Relaxed structures: Sn3H

The hydrogen that caps both faces of a (111) film of Sn was replaced by F, Cl or Br. The film has 8 atoms in its cell. They relaxed, at the in-plane lattice that an earlier step gave it.

A sheet of Sn3H, relaxed in PBE (GPAW):
8
Lattice="4.7092 0 0 -2.3546 4.0783 0 0 0 25.1425" pbc="T T F"
H 0 0 6.601
Sn 0 0 8.345
Sn 2.355 1.359 9.238
Sn 2.355 1.359 12.095
Sn 0 2.719 13.047
Sn 0 2.719 15.904
Sn 0 0 16.797
H 0 0 18.541

A sheet of Sn3H, with F for the outermost H, relaxed in PBE (GPAW):
8
Lattice="4.7092 0 0 -2.3546 4.0783 0 0 0 25.261" pbc="T T F"
F 0 0 6.495
Sn 0 0 8.44
Sn 2.355 1.359 9.281
Sn 2.355 1.359 12.149
Sn 0 2.719 13.112
Sn 0 2.719 15.98
Sn 0 0 16.821
F 0 0 18.766

A sheet of Sn3H, with Cl for the outermost H, relaxed in PBE (GPAW):
8
Lattice="4.7092 0 0 -2.3546 4.0783 0 0 0 26.161" pbc="T T F"
Cl 0 0 6.485
Sn 0 0 8.846
Sn 2.355 1.359 9.73
Sn 2.355 1.359 12.599
Sn 0 2.719 13.562
Sn 0 2.719 16.431
Sn 0 0 17.315
Cl 0 0 19.676

A sheet of Sn3H, with Br for the outermost H, relaxed in PBE (GPAW):
8
Lattice="4.7092 0 0 -2.3546 4.0783 0 0 0 26.521" pbc="T T F"
Br 0 0 6.498
Sn 0 0 9.014
Sn 2.355 1.359 9.909
Sn 2.355 1.359 12.779
Sn 0 2.719 13.742
Sn 0 2.719 16.612
Sn 0 0 17.507
Br 0 0 20.023
